Relaxed structures: AgCu

The amount of Cd in AgCu was varied, by putting it in place of one Cu atom in cells of 32, 16 and 8 atoms. In each cell the atoms and the lattice relaxed.

AgCu (P4/nmm), relaxed in LDA (CP2K):
{"group": "P4/nmm", "origin": 2, "cell": {"a": 2.795, "c": 7.034}, "sites": [["Ag", "2c", 0.25, 0.25, 0.3526], ["Cu", "2c", 0.25, 0.25, 0.8984]]}

Cd substituting for Cu in AgCu (P4/nmm), 6.25% Cd, relaxed in r2SCAN (VASP):
{"group": "I4mm", "cell": {"a": 8.026, "c": 14.603}, "sites": [["Ag", "2a", 0, 0, 0.3271], ["Ag", "2a", 0, 0, 0.8299], ["Ag", "4b", 0, 0.5, 0.3181], ["Ag", "8c", 0.2496, 0.2496, 0.8245], ["Ag", "8d", 0, 0.2463, 0.6762], ["Ag", "8d", 0, 0.2525, 0.1795], ["Cd", "2a", 0, 0, 0.0453], ["Cu", "2a", 0, 0, 0.5466], ["Cu", "4b", 0, 0.5, 0.0561], ["Cu", "8c", 0.2476, 0.2476, 0.5496], ["Cu", "8d", 0, 0.255, 0.4492], ["Cu", "8d", 0, 0.2717, 0.9466]]}

Cd substituting for Cu in AgCu (P4/nmm), 6.25% Cd, relaxed in PBEsol (VASP):
{"group": "I4mm", "cell": {"a": 7.941, "c": 14.503}, "sites": [["Ag", "2a", 0, 0, 0.3256], ["Ag", "2a", 0, 0, 0.8288], ["Ag", "4b", 0, 0.5, 0.3181], ["Ag", "8c", 0.2498, 0.2498, 0.8235], ["Ag", "8d", 0, 0.2466, 0.6773], ["Ag", "8d", 0, 0.2526, 0.18], ["Cd", "2a", 0, 0, 0.0465], ["Cu", "2a", 0, 0, 0.5483], ["Cu", "4b", 0, 0.5, 0.0562], ["Cu", "8c", 0.2474, 0.2474, 0.5508], ["Cu", "8d", 0, 0.2539, 0.4483], ["Cu", "8d", 0, 0.2698, 0.9456]]}

Cd substituting for Cu in AgCu (P4/nmm), 12.5% Cd, relaxed in r2SCAN (VASP):
{"group": "I4mm", "cell": {"a": 5.765, "c": 14.397}, "sites": [["Ag", "2a", 0, 0, 0.3144], ["Ag", "2a", 0, 0, 0.8317], ["Ag", "4b", 0, 0.5, 0.325], ["Ag", "8c", 0.2449, 0.2449, 0.6797], ["Cd", "2a", 0, 0, 0.0459], ["Cu", "2a", 0, 0, 0.5571], ["Cu", "4b", 0, 0.5, 0.0488], ["Cu", "8c", 0.2284, 0.2284, 0.4461]]}

Cd substituting for Cu in AgCu (P4/nmm), 12.5% Cd, relaxed in PBEsol (VASP):
{"group": "I4mm", "cell": {"a": 5.699, "c": 14.32}, "sites": [["Ag", "2a", 0, 0, 0.3144], ["Ag", "2a", 0, 0, 0.8308], ["Ag", "4b", 0, 0.5, 0.324], ["Ag", "8c", 0.245, 0.245, 0.6804], ["Cd", "2a", 0, 0, 0.0471], ["Cu", "2a", 0, 0, 0.5572], ["Cu", "4b", 0, 0.5, 0.05], ["Cu", "8c", 0.2301, 0.2301, 0.4452]]}

Cd substituting for Cu in AgCu (P4/nmm), 25% Cd, relaxed in r2SCAN (VASP):
8
Lattice="-2.8446 2.8446 0 -2.8446 -2.8446 0 2.8446 0 7.6714" pbc="T T T"
Cu -2.845 0 0.717
Cd 0 0 0.831
Ag -1.422 -1.422 2.846
Ag -1.422 1.422 2.846
Ag -2.845 0 4.955
Ag 0 0 4.971
Cu -1.422 -1.422 6.76
Cu -1.422 1.422 6.76

Cd substituting for Cu in AgCu (P4/nmm), 25% Cd, relaxed in PBEsol (VASP):
8
Lattice="-2.8137 2.8137 0 -2.8137 -2.8137 0 2.8137 0 7.6096" pbc="T T T"
Cu -2.814 0 0.744
Cd 0 0 0.829
Ag -1.407 -1.407 2.826
Ag -1.407 1.407 2.826
Ag -2.814 0 4.903
Ag 0 0 4.916
Cu -1.407 -1.407 6.696
Cu -1.407 1.407 6.696

Cd substituting for Cu in AgCu (P4/nmm), 25% Cd, relaxed in LDA (CP2K):
8
Lattice="-2.7992 2.7992 0 -2.7992 -2.7992 0 2.7992 0 7.5259" pbc="T T T"
Cu -2.799 0 0.73
Cd 0 0 0.815
Ag -1.4 -1.4 2.792
Ag -1.4 1.4 2.792
Ag -2.799 0 4.853
Ag 0 0 4.869
Cu -1.4 -1.4 6.626
Cu -1.4 1.4 6.626
